Computed properties of TiTa2N (P4/nmm)

TiTa2N was modelled from TiV2N (P4/nmm) by replacing V by Ta.

We optimised the atoms and lattice with plane-wave r2SCAN in our DFT code, keeping the symmetry. For comparison we relaxed it with the hybrid HSE06 (our DFT code) and PBEsol (our DFT code).

Computing times, on virtual CPUs of a shared AMD EPYC server
Method | k-points | One run
r2SCAN (our DFT code) | 13×13×4 | 46 s on 1 CPU
PBEsol (our DFT code) | 13×13×4 | 32 s on 1 CPU
SCAN (VASP) | 13×13×4 | not given
SCAN+rVV10 (VASP) | 13×13×4 | not given
HSE06 (our DFT code) | 11×11×3 | 30 s on 6 CPUs
HISS (our DFT code) | 11×11×3 | 32 s on 6 CPUs
One run is the wall time to compute the 8-atom cell from scratch, at fixed geometry with those k-points, plus any analysis of its bands, orbitals and charges, which differs between methods.

The resistivity is only the part that phonons cause in a perfect, ordered crystal, by the Boltzmann equation with harmonic phonons and no thermal expansion. In tests, half of 74 compounds measured 1.1 to 2 times r2SCAN's value, or 1.2 to 2.1 times PBEsol's, in part from their defects. A quarter measured more, carbides often several times as much, and a few about a third less than was computed. Spin-orbit coupling is left out, and can matter with Ta: in tests with Ta, W, Re, Ir and Pt, leaving it out put the resistivity 4 to 36% low. The mean over directions is the inverse of the mean conductivity, and is near a polycrystal's value. HSE06 tends to make a metal's bands too wide and its moments too large, so a GGA is often nearer to measurement. The density of states is a broadened average over interpolated bands, and can be 20% or more from the value at the Fermi level itself.

The crystal is tetragonal (P4/nmm). Its primitive cell in extended XYZ format, in Å:
8
Lattice="3.1592 0 0 0 3.1592 0 0 0 11.3256" pbc="T T T"
N 1.58 0 10.291
N 0 1.58 1.035
Ti 1.58 0 0.975
Ti 0 1.58 10.351
Ta 1.58 0 4.812
Ta 0 1.58 6.514
Ta 1.58 0 8.238
Ta 0 1.58 3.088

Property | r2SCAN | HSE06 | PBEsol
Formation energy (eV/atom) | −0.879 | −0.848 | −0.873
Volume per atom (Å³) | 14.13 | 14.09 | 13.82
Resistivity from phonons at 300 K (mean over directions), in μΩ cm | 27.9 | n/a | 29.0
Bulk modulus (GPa) | n/a | n/a | 222
Density of states at E_F (states/eV per atom) | 0.55 | 0.38 | 0.61

It has no band gap in r2SCAN, and the states at the Fermi level are mainly Ta d and Ti d. It has none in HSE06 or HISS either.

At 0 K, r2SCAN finds no imaginary vibration in a supercell of 256 atoms.